Relaxed structures: Ga3Al5N7As

In Ga3Al5N7As, one Ga atom in 6 (site 1 of 3) was replaced by Mg, Zn or Sn. All runs used one cell of 32 atoms, in which the atoms and the lattice relaxed.

Ga3Al5N7As (Cm), relaxed in r2SCAN:
{"group": "Cm", "cell": {"a": 21.778, "b": 3.24, "c": 5.604, "beta": 104.59}, "sites": [["Al", "2a", 0.0031, 0, 0.6638], ["Al", "2a", 0.124, 0, 0.4568], ["Al", "2a", 0.2362, 0.5, 0.3609], ["Al", "2a", 0.3749, 0.5, 0.2139], ["Al", "2a", 0.3961, 0, 0.727], ["As", "2a", 0.2859, 0, 0.6136], ["Ga", "2a", 0.0008, 0.5, 0.1809], ["Ga", "2a", 0.1181, 0.5, 0.949], ["Ga", "2a", 0.2447, 0, 0.9411], ["N", "2a", 0.025, 0.5, 0.8551], ["N", "2a", 0.0336, 0, 0.3743], ["N", "2a", 0.1476, 0.5, 0.3122], ["N", "2a", 0.1493, 0, 0.8158], ["N", "2a", 0.2802, 0.5, 0.1198], ["N", "2a", 0.4069, 0, 0.0834], ["N", "2a", 0.4144, 0.5, 0.5723]]}

Ga3Al5N7As (Cm), relaxed in PBEsol:
{"group": "Cm", "cell": {"a": 21.858, "b": 3.226, "c": 5.618, "beta": 104.64}, "sites": [["Al", "2a", 0.0032, 0, 0.6634], ["Al", "2a", 0.1238, 0, 0.4573], ["Al", "2a", 0.2353, 0.5, 0.3569], ["Al", "2a", 0.375, 0.5, 0.2135], ["Al", "2a", 0.3972, 0, 0.7285], ["As", "2a", 0.2866, 0, 0.6161], ["Ga", "2a", 0.0007, 0.5, 0.1814], ["Ga", "2a", 0.1177, 0.5, 0.9487], ["Ga", "2a", 0.2441, 0, 0.9419], ["N", "2a", 0.0247, 0.5, 0.8562], ["N", "2a", 0.0336, 0, 0.3744], ["N", "2a", 0.1472, 0.5, 0.3114], ["N", "2a", 0.1493, 0, 0.8159], ["N", "2a", 0.2806, 0.5, 0.1201], ["N", "2a", 0.4069, 0, 0.083], ["N", "2a", 0.4144, 0.5, 0.5711]]}

Ga3Al5N7As (Cm), relaxed in HSE06:
{"group": "Cm", "cell": {"a": 21.73, "b": 3.242, "c": 5.599, "beta": 104.58}, "sites": [["Al", "2a", 0.0032, 0, 0.6638], ["Al", "2a", 0.1242, 0, 0.4574], ["Al", "2a", 0.2361, 0.5, 0.3611], ["Al", "2a", 0.3747, 0.5, 0.2139], ["Al", "2a", 0.3965, 0, 0.7276], ["As", "2a", 0.2861, 0, 0.6123], ["Ga", "2a", 0.0008, 0.5, 0.1818], ["Ga", "2a", 0.118, 0.5, 0.9489], ["Ga", "2a", 0.2447, 0, 0.9407], ["N", "2a", 0.0248, 0.5, 0.8553], ["N", "2a", 0.0336, 0, 0.3742], ["N", "2a", 0.1474, 0.5, 0.3119], ["N", "2a", 0.1492, 0, 0.8163], ["N", "2a", 0.2798, 0.5, 0.1187], ["N", "2a", 0.4068, 0, 0.0838], ["N", "2a", 0.4145, 0.5, 0.5723]]}

Mg substituting for Ga (site 1 of 3) in Ga3Al5N7As (Cm), 1 in 6, relaxed in PBEsol:
32
Lattice="-0.0007 6.3723 0 1.4929 -3.1863 -5.4565 -9.5045 -1.592 -5.4607" pbc="T T T"
Ga -8.276 -0.001 -9.942
N -6.366 -3.182 -9.477
N -6.369 -0.003 -9.466
Al -5.927 -1.599 -8.393
Al -5.941 1.601 -8.392
N -4.067 -1.649 -7.831
N -4.075 1.65 -7.831
N -7.231 -1.59 -6.897
N -7.254 1.592 -6.897
Al -3.532 -1.691 -6.095
Al -3.533 1.692 -6.096
Al -7.183 0.003 -5.843
Al -7.18 3.185 -5.848
N -1.789 -1.604 -5.396
N -1.79 1.604 -5.396
As -4.888 0.001 -5.236
As -4.963 3.186 -5.072
Ga 1.226 -1.591 -4.487
Al -1.56 0 -4.333
Al -1.513 3.187 -4.306
N 0.277 -0.001 -3.793
N 0.32 3.187 -3.803
Ga -4.589 -0.001 -2.987
Mg -4.465 3.188 -2.796
N -2.572 -0.001 -2.66
N -2.408 3.187 -2.623
Al 0.454 0 -1.891
Al 0.418 3.186 -1.898
Ga -2.137 1.587 -1.569
Ga -2.135 4.785 -1.567
N -0.24 1.581 -1.049
N -0.236 4.791 -1.047

Sn substituting for Ga (site 1 of 3) in Ga3Al5N7As (Cm), 1 in 6, relaxed in r2SCAN (doubtful: the result may have an error that comes from the set-up or the analysis):
32
Lattice="-0.0034 6.3931 0.0026 1.54 -3.1995 -5.45 -9.6542 -1.5954 -5.4141" pbc="T T T"
Ga -8.363 -0.01 -9.907
N -6.497 -3.175 -9.444
N -6.45 -0.011 -9.4
Al -6.115 -1.628 -8.346
Al -6.176 1.637 -8.345
N -4.282 -1.727 -7.771
N -4.331 1.737 -7.772
N -7.351 -1.608 -6.818
N -7.451 1.616 -6.843
Al -3.479 -1.515 -6.087
Al -3.478 1.51 -6.101
Al -7.375 0.025 -5.813
Al -7.305 3.179 -5.772
N -1.751 -1.609 -5.35
N -1.758 1.606 -5.344
As -5.035 0.003 -5.189
As -4.917 3.187 -5.198
Ga 1.265 -1.59 -4.506
Al -1.526 0 -4.281
Al -1.377 3.191 -4.323
N 0.45 3.19 -3.861
N 0.312 -0.002 -3.763
Ga -4.741 -0.002 -2.948
Sn -4.626 3.214 -2.775
N -2.659 -0.004 -2.638
N -1.945 3.193 -2.566
Al 0.482 -0.015 -1.86
Al 0.27 3.202 -1.947
Ga -2.133 1.584 -1.55
Ga -2.145 4.799 -1.54
N -0.209 1.551 -1.04
N -0.231 4.833 -1.027

Sn substituting for Ga (site 1 of 3) in Ga3Al5N7As (Cm), 1 in 6, relaxed in PBEsol (doubtful: the result may have an error that comes from the set-up or the analysis):
32
Lattice="-0.0039 6.3934 0.0035 1.5392 -3.2006 -5.4561 -9.6524 -1.5955 -5.4213" pbc="T T T"
Ga -8.362 -0.011 -9.909
N -6.493 -3.172 -9.456
N -6.447 -0.014 -9.409
Al -6.107 -1.628 -8.354
Al -6.176 1.638 -8.356
N -4.272 -1.726 -7.781
N -4.33 1.736 -7.781
N -7.457 1.615 -6.862
N -7.347 -1.607 -6.834
Al -3.482 -1.529 -6.088
Al -3.478 1.521 -6.105
Al -7.395 0.026 -5.829
Al -7.337 3.178 -5.789
N -1.75 -1.61 -5.357
N -1.756 1.606 -5.349
As -5.044 0.004 -5.204
As -4.945 3.183 -5.215
Ga 1.265 -1.59 -4.505
Al -1.534 -0.001 -4.287
Al -1.377 3.191 -4.329
N 0.453 3.19 -3.869
N 0.309 -0.002 -3.771
Ga -4.729 -0.004 -2.956
Sn -4.607 3.217 -2.787
N -2.659 -0.005 -2.637
N -1.9 3.194 -2.55
Al 0.253 3.201 -1.954
Al 0.479 -0.015 -1.866
Ga -2.133 1.58 -1.542
Ga -2.143 4.802 -1.531
N -0.202 1.549 -1.03
N -0.22 4.834 -1.013
